Relaxed structures: YHf2N3

In YHf2N3, one N atom in 15 (site 1 of 2) was replaced by B or C. All runs used one cell of 30 atoms, in which the atoms and the lattice relaxed.

YHf2N3 (C2/m), relaxed in r2SCAN:
{"group": "C2/m", "cell": {"a": 5.677, "b": 9.836, "c": 3.26, "beta": 125.03}, "sites": [["Hf", "4g", 0, 0.3344, 0], ["N", "2d", 0, 0.5, 0.5], ["N", "4h", 0, 0.1782, 0.5], ["Y", "2a", 0, 0, 0]]}

YHf2N3 (C2/m), relaxed in PBEsol:
{"group": "C2/m", "cell": {"a": 5.64, "b": 9.778, "c": 3.241, "beta": 125.05}, "sites": [["Hf", "4g", 0, 0.3344, 0], ["N", "2d", 0, 0.5, 0.5], ["N", "4h", 0, 0.1775, 0.5], ["Y", "2a", 0, 0, 0]]}

YHf2N3 (C2/m), relaxed in HSE06:
{"group": "C2/m", "cell": {"a": 5.665, "b": 9.818, "c": 3.255, "beta": 125.04}, "sites": [["Hf", "4g", 0, 0.3344, 0], ["N", "2d", 0, 0.5, 0.5], ["N", "4h", 0, 0.1776, 0.5], ["Y", "2a", 0, 0, 0]]}

B substituting for N (site 1 of 2) in YHf2N3 (C2/m), 1 in 15, relaxed in r2SCAN:
{"group": "C2/m", "cell": {"a": 10.873, "b": 9.906, "c": 8.043, "beta": 119.0}, "sites": [["B", "2a", 0, 0, 0], ["Hf", "4h", 0, 0.3318, 0.5], ["Hf", "8j", 0.1003, 0.1651, 0.9025], ["Hf", "8j", 0.1981, 0.3325, 0.295], ["N", "4g", 0, 0.3261, 0], ["N", "4i", 0.0972, 0.5, 0.3979], ["N", "4i", 0.2032, 0, 0.7955], ["N", "8j", 0.1018, 0.1808, 0.405], ["N", "8j", 0.198, 0.322, 0.7941], ["Y", "2c", 0, 0, 0.5], ["Y", "4i", 0.1025, 0.5, 0.9002], ["Y", "4i", 0.2016, 0, 0.3068]]}

B substituting for N (site 1 of 2) in YHf2N3 (C2/m), 1 in 15, relaxed in PBEsol:
{"group": "C2/m", "cell": {"a": 10.806, "b": 9.843, "c": 7.989, "beta": 119.09}, "sites": [["B", "2a", 0, 0, 0], ["Hf", "4h", 0, 0.3325, 0.5], ["Hf", "8j", 0.1006, 0.1662, 0.9012], ["Hf", "8j", 0.1987, 0.3332, 0.2966], ["N", "4g", 0, 0.3258, 0], ["N", "4i", 0.0977, 0.5, 0.3978], ["N", "4i", 0.2023, 0, 0.7967], ["N", "8j", 0.1014, 0.1797, 0.404], ["N", "8j", 0.1987, 0.3228, 0.7954], ["Y", "2c", 0, 0, 0.5], ["Y", "4i", 0.1021, 0.5, 0.9004], ["Y", "4i", 0.2021, 0, 0.307]]}

B substituting for N (site 1 of 2) in YHf2N3 (C2/m), 1 in 15, relaxed in HSE06:
{"group": "C2/m", "cell": {"a": 10.854, "b": 9.889, "c": 8.03, "beta": 119.01}, "sites": [["B", "2a", 0, 0, 0], ["Hf", "4h", 0, 0.3319, 0.5], ["Hf", "8j", 0.1005, 0.1652, 0.9025], ["Hf", "8j", 0.198, 0.3326, 0.2947], ["N", "4g", 0, 0.3268, 0], ["N", "4i", 0.0973, 0.5, 0.3981], ["N", "4i", 0.2031, 0, 0.7953], ["N", "8j", 0.1019, 0.1804, 0.4052], ["N", "8j", 0.1978, 0.3225, 0.7938], ["Y", "2c", 0, 0, 0.5], ["Y", "4i", 0.1025, 0.5, 0.9004], ["Y", "4i", 0.2015, 0, 0.3066]]}

C substituting for N (site 1 of 2) in YHf2N3 (C2/m), 1 in 15, relaxed in r2SCAN:
{"group": "C2/m", "cell": {"a": 10.846, "b": 9.862, "c": 8.022, "beta": 119.0}, "sites": [["C", "2a", 0, 0, 0], ["Hf", "4h", 0, 0.3333, 0.5], ["Hf", "8j", 0.0992, 0.1635, 0.9027], ["Hf", "8j", 0.1989, 0.3333, 0.2971], ["N", "4g", 0, 0.3242, 0], ["N", "4i", 0.0986, 0.5, 0.3987], ["N", "4i", 0.2013, 0, 0.7979], ["N", "8j", 0.1008, 0.1794, 0.4025], ["N", "8j", 0.1988, 0.3219, 0.7968], ["Y", "2c", 0, 0, 0.5], ["Y", "4i", 0.1014, 0.5, 0.9001], ["Y", "4i", 0.2007, 0, 0.3035]]}

C substituting for N (site 1 of 2) in YHf2N3 (C2/m), 1 in 15, relaxed in PBEsol:
{"group": "C2/m", "cell": {"a": 10.779, "b": 9.802, "c": 7.97, "beta": 119.05}, "sites": [["C", "2a", 0, 0, 0], ["Hf", "4h", 0, 0.3337, 0.5], ["Hf", "8j", 0.0994, 0.1642, 0.902], ["Hf", "8j", 0.1991, 0.3336, 0.2979], ["N", "4g", 0, 0.3243, 0], ["N", "4i", 0.0988, 0.5, 0.3986], ["N", "4i", 0.2008, 0, 0.7986], ["N", "8j", 0.1007, 0.1786, 0.402], ["N", "8j", 0.1992, 0.3226, 0.7975], ["Y", "2c", 0, 0, 0.5], ["Y", "4i", 0.1012, 0.5, 0.9002], ["Y", "4i", 0.2008, 0, 0.3033]]}

C substituting for N (site 1 of 2) in YHf2N3 (C2/m), 1 in 15, relaxed in HSE06:
{"group": "C2/m", "cell": {"a": 10.827, "b": 9.843, "c": 8.009, "beta": 119.02}, "sites": [["C", "2a", 0, 0, 0], ["Hf", "4h", 0, 0.3334, 0.5], ["Hf", "8j", 0.0993, 0.1636, 0.9027], ["Hf", "8j", 0.1987, 0.3334, 0.2969], ["N", "4g", 0, 0.3249, 0], ["N", "4i", 0.0987, 0.5, 0.3988], ["N", "4i", 0.2012, 0, 0.7979], ["N", "8j", 0.1009, 0.1789, 0.4027], ["N", "8j", 0.1987, 0.3225, 0.7966], ["Y", "2c", 0, 0, 0.5], ["Y", "4i", 0.1014, 0.5, 0.9002], ["Y", "4i", 0.2005, 0, 0.3032]]}
